Relaxed structures: Cu2Al3

One point defect at a time was put into Cu2Al3: Cu vacancy; C interstitial; O interstitial. The perfect cell has 30 atoms. Its lattice was held, and the atoms relaxed.

A neutral O interstitial in Cu2Al3 (P-3m1), 30-atom cell, relaxed in PBE (VASP):
{"group": "P31m", "cell": {"a": 7.177, "c": 10.091}, "sites": [["Al", "1a", 0, 0, 0.0345], ["Al", "1a", 0, 0, 0.4998], ["Al", "2b", "1/3", "2/3", 0.0097], ["Al", "2b", "1/3", "2/3", 0.4979], ["Al", "3c", 0, 0.2744, 0.8216], ["Al", "3c", 0, 0.3324, 0.3225], ["Al", "3c", 0, 0.6424, 0.6712], ["Al", "3c", 0, 0.6628, 0.172], ["Cu", "3c", 0, 0.3251, 0.577], ["Cu", "3c", 0, 0.3348, 0.0785], ["Cu", "3c", 0, 0.619, 0.9153], ["Cu", "3c", 0, 0.6677, 0.4172], ["O", "1a", 0, 0, 0.8492]]}
